Relaxed structures: Ti2TaIr

In Ti2TaIr, every Ir atom was replaced by Co, Ni, Ru or Rh. Each began in the structure of Ti2TaIr, and the atoms and the lattice relaxed within its symmetry.

Ti2TaCo (Ama2), relaxed in PBEsol (VASP):
{"group": "Ama2", "cell": {"a": 4.849, "b": 6.98, "c": 6.961}, "sites": [["Co", "4b", 0.25, 0.2445, 0.7476], ["Ta", "4b", 0.25, 0.3735, 0.1214], ["Ti", "4a", 0, 0, 0.9983], ["Ti", "4b", 0.25, 0.124, 0.3718]]}

Ti2TaNi (Ama2), relaxed in PBEsol (VASP):
{"group": "Ama2", "cell": {"a": 4.881, "b": 7.003, "c": 6.981}, "sites": [["Ni", "4b", 0.25, 0.2479, 0.7481], ["Ta", "4b", 0.25, 0.3743, 0.1213], ["Ti", "4a", 0, 0, 0.9983], ["Ti", "4b", 0.25, 0.1241, 0.3715]]}

Ti2TaRu (Ama2), relaxed in PBEsol (VASP):
{"group": "Ama2", "cell": {"a": 5.022, "b": 7.249, "c": 6.893}, "sites": [["Ru", "4b", 0.25, 0.2476, 0.7476], ["Ta", "4b", 0.25, 0.3673, 0.1136], ["Ti", "4a", 0, 0, 0.9981], ["Ti", "4b", 0.25, 0.1312, 0.3799]]}

Ti2TaRh (Ama2), relaxed in PBEsol (VASP):
{"group": "Ama2", "cell": {"a": 4.974, "b": 7.103, "c": 7.086}, "sites": [["Rh", "4b", 0.25, 0.2475, 0.7477], ["Ta", "4b", 0.25, 0.3739, 0.1207], ["Ti", "4a", 0, 0, 0.9992], ["Ti", "4b", 0.25, 0.1238, 0.3715]]}

Ti2TaCo (Ama2), held on the lattice of Ti2TaIr, relaxed in r2SCAN (VASP):
{"group": "Ama2", "cell": {"a": 5.051, "b": 7.144, "c": 7.118}, "sites": [["Co", "4b", 0.25, 0.2411, 0.7488], ["Ta", "4b", 0.25, 0.3749, 0.1215], ["Ti", "4a", 0, 0, 0.9965], ["Ti", "4b", 0.25, 0.1244, 0.3722]]}

Ti2TaCo (Ama2), held on the lattice of Ti2TaIr, relaxed in PBEsol (VASP):
{"group": "Ama2", "cell": {"a": 4.985, "b": 7.101, "c": 7.079}, "sites": [["Co", "4b", 0.25, 0.2424, 0.7481], ["Ta", "4b", 0.25, 0.3745, 0.1216], ["Ti", "4a", 0, 0, 0.9972], ["Ti", "4b", 0.25, 0.1244, 0.3723]]}
